Relaxed structures: Y3Ag2In

In Y3Ag2In, every Ag atom was replaced by Mg or Rh. Each began in the structure of Y3Ag2In, and the atoms and the lattice relaxed within its symmetry.

Y3Ag2In (P4/mmm), relaxed in PBEsol:
{"group": "P4/mmm", "cell": {"a": 3.586, "c": 11.131}, "sites": [["Ag", "2h", 0.5, 0.5, 0.1629], ["In", "1d", 0.5, 0.5, 0.5], ["Y", "1a", 0, 0, 0], ["Y", "2g", 0, 0, 0.3227]]}

Y3Ag2In (P4/mmm), relaxed in r2SCAN+SOC:
{"group": "P4/mmm", "cell": {"a": 3.645, "c": 11.179}, "sites": [["Ag", "2h", 0.5, 0.5, 0.1635], ["In", "1d", 0.5, 0.5, 0.5], ["Y", "1a", 0, 0, 0], ["Y", "2g", 0, 0, 0.3226]]}

Y3Mg2In (P4/mmm), relaxed in PBEsol:
{"group": "P4/mmm", "cell": {"a": 3.75, "c": 11.162}, "sites": [["In", "1d", 0.5, 0.5, 0.5], ["Mg", "2h", 0.5, 0.5, 0.1657], ["Y", "1a", 0, 0, 0], ["Y", "2g", 0, 0, 0.3351]]}

Y3Mg2In (P4/mmm), relaxed in r2SCAN+SOC:
{"group": "P4/mmm", "cell": {"a": 3.805, "c": 11.27}, "sites": [["In", "1d", 0.5, 0.5, 0.5], ["Mg", "2h", 0.5, 0.5, 0.1655], ["Y", "1a", 0, 0, 0], ["Y", "2g", 0, 0, 0.3355]]}

Y3Rh2In (P4/mmm), relaxed in PBEsol:
{"group": "P4/mmm", "cell": {"a": 3.376, "c": 11.314}, "sites": [["In", "1d", 0.5, 0.5, 0.5], ["Rh", "2h", 0.5, 0.5, 0.1529], ["Y", "1a", 0, 0, 0], ["Y", "2g", 0, 0, 0.3012]]}

Y3Rh2In (P4/mmm), relaxed in r2SCAN+SOC:
{"group": "P4/mmm", "cell": {"a": 3.405, "c": 11.473}, "sites": [["In", "1d", 0.5, 0.5, 0.5], ["Rh", "2h", 0.5, 0.5, 0.1528], ["Y", "1a", 0, 0, 0], ["Y", "2g", 0, 0, 0.301]]}

Y3Mg2In (P4/mmm), held on the lattice of Y3Ag2In, relaxed in r2SCAN:
{"group": "P4/mmm", "cell": {"a": 3.644, "c": 11.19}, "sites": [["In", "1d", 0.5, 0.5, 0.5], ["Mg", "2h", 0.5, 0.5, 0.1642], ["Y", "1a", 0, 0, 0], ["Y", "2g", 0, 0, 0.3323]]}

Y3Mg2In (P4/mmm), held on the lattice of Y3Ag2In, relaxed in PBEsol:
{"group": "P4/mmm", "cell": {"a": 3.586, "c": 11.131}, "sites": [["In", "1d", 0.5, 0.5, 0.5], ["Mg", "2h", 0.5, 0.5, 0.1642], ["Y", "1a", 0, 0, 0], ["Y", "2g", 0, 0, 0.332]]}

Y3Mg2In (P4/mmm), held on the lattice of Y3Ag2In, relaxed in r2SCAN+SOC:
{"group": "P4/mmm", "cell": {"a": 3.645, "c": 11.179}, "sites": [["In", "1d", 0.5, 0.5, 0.5], ["Mg", "2h", 0.5, 0.5, 0.1642], ["Y", "1a", 0, 0, 0], ["Y", "2g", 0, 0, 0.3324]]}
